Relaxed structures: PtNi3Al4

In PtNi3Al4, every Ni atom was replaced by Co, Cu, Rh or Ir. Each began in the structure of PtNi3Al4, and the atoms and the lattice relaxed within its symmetry.

PtNi3Al4 (Im-3m), relaxed in r2SCAN (our DFT code):
{"group": "Im-3m", "cell": {"a": 5.851}, "sites": [["Al", "8c", 0.25, 0.25, 0.25], ["Ni", "6b", 0, 0, 0.5], ["Pt", "2a", 0, 0, 0]]}

PtNi3Al4 (Im-3m), relaxed in LDA (Quantum ESPRESSO):
{"group": "Im-3m", "cell": {"a": 5.792}, "sites": [["Al", "8c", 0.25, 0.25, 0.25], ["Ni", "6b", 0, 0, 0.5], ["Pt", "2a", 0, 0, 0]]}

PtNi3Al4 (Im-3m), relaxed in OFR2 (VASP):
{"group": "Im-3m", "cell": {"a": 5.839}, "sites": [["Al", "8c", 0.25, 0.25, 0.25], ["Ni", "6b", 0, 0, 0.5], ["Pt", "2a", 0, 0, 0]]}

PtNi3Al4 (Im-3m), relaxed in HISS (our DFT code):
{"group": "Im-3m", "cell": {"a": 5.834}, "sites": [["Al", "8c", 0.25, 0.25, 0.25], ["Ni", "6b", 0, 0, 0.5], ["Pt", "2a", 0, 0, 0]]}

PtNi3Al4 (Im-3m), relaxed in HSE06 (our DFT code):
{"group": "Im-3m", "cell": {"a": 5.856}, "sites": [["Al", "8c", 0.25, 0.25, 0.25], ["Ni", "6b", 0, 0, 0.5], ["Pt", "2a", 0, 0, 0]]}

PtCo3Al4 (Im-3m), spin-polarized, relaxed in LDA (Quantum ESPRESSO):
{"group": "Im-3m", "cell": {"a": 5.734}, "sites": [["Al", "8c", 0.25, 0.25, 0.25], ["Co", "6b", 0, 0, 0.5], ["Pt", "2a", 0, 0, 0]]}

PtCo3Al4 (Im-3m), spin-polarized, relaxed in OFR2 (VASP):
{"group": "Im-3m", "cell": {"a": 5.792}, "sites": [["Al", "8c", 0.25, 0.25, 0.25], ["Co", "6b", 0, 0, 0.5], ["Pt", "2a", 0, 0, 0]]}

PtCo3Al4 (Im-3m), spin-polarized, relaxed in HISS (our DFT code) (doubtful):
{"group": "Im-3m", "cell": {"a": 5.883}, "sites": [["Al", "8c", 0.25, 0.25, 0.25], ["Co", "6b", 0, 0, 0.5], ["Pt", "2a", 0, 0, 0]]}

PtCo3Al4 (Im-3m), spin-polarized, relaxed in HSE06 (our DFT code) (doubtful):
{"group": "Im-3m", "cell": {"a": 5.893}, "sites": [["Al", "8c", 0.25, 0.25, 0.25], ["Co", "6b", 0, 0, 0.5], ["Pt", "2a", 0, 0, 0]]}

PtCu3Al4 (Im-3m), relaxed in PBEsol (our DFT code):
{"group": "Im-3m", "cell": {"a": 5.967}, "sites": [["Al", "8c", 0.25, 0.25, 0.25], ["Cu", "6b", 0, 0, 0.5], ["Pt", "2a", 0, 0, 0]]}

PtCu3Al4 (Im-3m), relaxed in LDA (Quantum ESPRESSO):
{"group": "Im-3m", "cell": {"a": 5.907}, "sites": [["Al", "8c", 0.25, 0.25, 0.25], ["Cu", "6b", 0, 0, 0.5], ["Pt", "2a", 0, 0, 0]]}

PtCu3Al4 (Im-3m), relaxed in OFR2 (VASP):
{"group": "Im-3m", "cell": {"a": 5.957}, "sites": [["Al", "8c", 0.25, 0.25, 0.25], ["Cu", "6b", 0, 0, 0.5], ["Pt", "2a", 0, 0, 0]]}

PtCu3Al4 (Im-3m), relaxed in HISS (our DFT code):
{"group": "Im-3m", "cell": {"a": 5.983}, "sites": [["Al", "8c", 0.25, 0.25, 0.25], ["Cu", "6b", 0, 0, 0.5], ["Pt", "2a", 0, 0, 0]]}

PtCu3Al4 (Im-3m), relaxed in HSE06 (our DFT code):
{"group": "Im-3m", "cell": {"a": 6.0}, "sites": [["Al", "8c", 0.25, 0.25, 0.25], ["Cu", "6b", 0, 0, 0.5], ["Pt", "2a", 0, 0, 0]]}

PtRh3Al4 (Im-3m), relaxed in LDA (Quantum ESPRESSO):
{"group": "Im-3m", "cell": {"a": 5.947}, "sites": [["Al", "8c", 0.25, 0.25, 0.25], ["Pt", "2a", 0, 0, 0], ["Rh", "6b", 0, 0, 0.5]]}

PtRh3Al4 (Im-3m), relaxed in OFR2 (VASP):
{"group": "Im-3m", "cell": {"a": 5.989}, "sites": [["Al", "8c", 0.25, 0.25, 0.25], ["Pt", "2a", 0, 0, 0], ["Rh", "6b", 0, 0, 0.5]]}

PtRh3Al4 (Im-3m), relaxed in HISS (our DFT code):
{"group": "Im-3m", "cell": {"a": 5.967}, "sites": [["Al", "8c", 0.25, 0.25, 0.25], ["Pt", "2a", 0, 0, 0], ["Rh", "6b", 0, 0, 0.5]]}

PtRh3Al4 (Im-3m), relaxed in HSE06 (our DFT code):
{"group": "Im-3m", "cell": {"a": 5.986}, "sites": [["Al", "8c", 0.25, 0.25, 0.25], ["Pt", "2a", 0, 0, 0], ["Rh", "6b", 0, 0, 0.5]]}

PtIr3Al4 (Im-3m), unstable to distortion according to a learned potential, relaxed in PBEsol (our DFT code):
{"group": "Im-3m", "cell": {"a": 6.018}, "sites": [["Al", "8c", 0.25, 0.25, 0.25], ["Ir", "6b", 0, 0, 0.5], ["Pt", "2a", 0, 0, 0]]}

PtIr3Al4 (Im-3m), unstable to distortion according to a learned potential, relaxed in LDA (Quantum ESPRESSO):
{"group": "Im-3m", "cell": {"a": 5.978}, "sites": [["Al", "8c", 0.25, 0.25, 0.25], ["Ir", "6b", 0, 0, 0.5], ["Pt", "2a", 0, 0, 0]]}

PtIr3Al4 (Im-3m), unstable to distortion according to a learned potential, relaxed in OFR2 (VASP):
{"group": "Im-3m", "cell": {"a": 6.016}, "sites": [["Al", "8c", 0.25, 0.25, 0.25], ["Ir", "6b", 0, 0, 0.5], ["Pt", "2a", 0, 0, 0]]}

PtIr3Al4 (Im-3m), unstable to distortion according to a learned potential, relaxed in HISS (our DFT code):
{"group": "Im-3m", "cell": {"a": 5.987}, "sites": [["Al", "8c", 0.25, 0.25, 0.25], ["Ir", "6b", 0, 0, 0.5], ["Pt", "2a", 0, 0, 0]]}

PtIr3Al4 (Im-3m), unstable to distortion according to a learned potential, relaxed in HSE06 (our DFT code):
{"group": "Im-3m", "cell": {"a": 6.01}, "sites": [["Al", "8c", 0.25, 0.25, 0.25], ["Ir", "6b", 0, 0, 0.5], ["Pt", "2a", 0, 0, 0]]}

PtRh3Al4 (Im-3m), held on the lattice of PtNi3Al4, relaxed in r2SCAN (our DFT code):
{"group": "Im-3m", "cell": {"a": 5.851}, "sites": [["Al", "8c", 0.25, 0.25, 0.25], ["Pt", "2a", 0, 0, 0], ["Rh", "6b", 0, 0, 0.5]]}

PtRh3Al4 (Im-3m), held on the lattice of PtNi3Al4, relaxed in PBEsol (our DFT code):
{"group": "Im-3m", "cell": {"a": 5.846}, "sites": [["Al", "8c", 0.25, 0.25, 0.25], ["Pt", "2a", 0, 0, 0], ["Rh", "6b", 0, 0, 0.5]]}

PtRh3Al4 (Im-3m), held on the lattice of PtNi3Al4, relaxed in LDA (Quantum ESPRESSO):
{"group": "Im-3m", "cell": {"a": 5.792}, "sites": [["Al", "8c", 0.25, 0.25, 0.25], ["Pt", "2a", 0, 0, 0], ["Rh", "6b", 0, 0, 0.5]]}

PtRh3Al4 (Im-3m), held on the lattice of PtNi3Al4, relaxed in OFR2 (VASP):
{"group": "Im-3m", "cell": {"a": 5.839}, "sites": [["Al", "8c", 0.25, 0.25, 0.25], ["Pt", "2a", 0, 0, 0], ["Rh", "6b", 0, 0, 0.5]]}

PtRh3Al4 (Im-3m), held on the lattice of PtNi3Al4, relaxed in HISS (our DFT code):
{"group": "Im-3m", "cell": {"a": 5.834}, "sites": [["Al", "8c", 0.25, 0.25, 0.25], ["Pt", "2a", 0, 0, 0], ["Rh", "6b", 0, 0, 0.5]]}

PtRh3Al4 (Im-3m), held on the lattice of PtNi3Al4, relaxed in HSE06 (our DFT code):
{"group": "Im-3m", "cell": {"a": 5.856}, "sites": [["Al", "8c", 0.25, 0.25, 0.25], ["Pt", "2a", 0, 0, 0], ["Rh", "6b", 0, 0, 0.5]]}
